Relaxed structures: Ag

In pure Ag, every Ag atom was replaced by Co, Cu or Au. Each began in the structure of Ag, and the atoms and the lattice relaxed within its symmetry.

Co (Fm-3m), spin-polarized, relaxed in PBE (GPAW):
{"group": "Fm-3m", "cell": {"a": 3.528}, "sites": [["Co", "4a", 0, 0, 0]]}

Co (Fm-3m), spin-polarized, relaxed in RPBE (VASP):
{"group": "Fm-3m", "cell": {"a": 3.551}, "sites": [["Co", "4a", 0, 0, 0]]}

Cu (Fm-3m), relaxed in LDA (SIESTA):
{"group": "Fm-3m", "cell": {"a": 3.511}, "sites": [["Cu", "4a", 0, 0, 0]]}
